Relaxed structures: CaF2

In CaF2, a fraction x of the Ca atoms was replaced by Mg. Every composition used one cell of 12 atoms with 4 of these sites, and the atoms and the lattice relaxed.

Ca3MgF8 (Pm-3m), unstable to distortion according to a learned potential, relaxed in r2SCAN (VASP):
{"group": "Pm-3m", "cell": {"a": 5.325}, "sites": [["Ca", "3c", 0, 0.5, 0.5], ["F", "8g", 0.2404, 0.2404, 0.2404], ["Mg", "1a", 0, 0, 0]]}

CaMg3F8 (Pm-3m), unstable to distortion according to a learned potential, relaxed in r2SCAN (VASP):
{"group": "Pm-3m", "cell": {"a": 5.056}, "sites": [["Ca", "1b", 0.5, 0.5, 0.5], ["F", "8g", 0.2411, 0.2411, 0.2411], ["Mg", "3d", 0, 0, 0.5]]}
